Computed properties of V2TaNbN4 (P-6m2)

This crystal was built from Zr2TaNbN4 (P-6m2; itself made from NbN by substitution) by replacing Zr by V.

Method
We optimised the atoms and lattice with plane-wave PBEsol, keeping the symmetry. For comparison we relaxed it with the machine-learned potential PET-OMat-S.

Computing times, on virtual CPUs of a shared Intel Xeon (Granite Rapids) server
Method | k-points | One run
PBEsol | 14×14×3 | 34 s on 1 CPU
r2SCAN | 14×14×3 | 41 s on 1 CPU
PET-OMat-S | n/a | under 1 s on 1 CPU
One run is the wall time to compute the 8-atom cell from scratch, at fixed geometry with those k-points, plus any analysis of its bands, orbitals and charges, which differs between methods.

The density of states is a broadened average over interpolated bands, and can be 20% or more from the value at the Fermi level itself. The resistivity is only the part that phonons cause in a perfect, ordered crystal, by the Boltzmann equation with harmonic phonons and no thermal expansion. In tests, half of 39 compounds measured 1.2 to 2 times PBEsol's, in part from their defects. A third measured more, carbides often several times as much, and a few somewhat less. Spin-orbit coupling is left out, and can matter with Ta: in tests with Ta, W, Re, Ir and Pt, leaving it out put the resistivity 4 to 36% low. The mean over directions is the inverse of the mean conductivity, and is near a polycrystal's value.

Structure
The crystal is hexagonal (P-6m2). Its primitive cell in extended XYZ format, in Å:
8
Lattice="2.8647 0 0 -1.4323 2.4809 0 0 0 10.6276" pbc="T T T"
N 0 0 9.228
N 0 0 6.719
N 0 0 3.908
N 0 0 1.399
V 0 1.654 7.964
V 0 1.654 2.663
Nb 1.432 0.827 5.314
Ta 1.432 0.827 0

Properties
Property | PBEsol | PET-OMat-S
Formation energy (eV/atom) | −1.218 | −1.038
Volume per atom (Å³) | 9.44 | 9.75
Resistivity from phonons at 300 K (mean over directions), in μΩ cm | 22.1 | n/a
Bulk modulus (GPa) | 343 | 333
Density of states at E_F (states/eV per atom) | 0.32 | n/a
Shear modulus (GPa) | 207 | 156

It has no band gap in PBEsol, and the states at the Fermi level are mainly V d and Ta d.

Stability
At 0 K, PBEsol finds no imaginary vibration in a supercell of 144 atoms.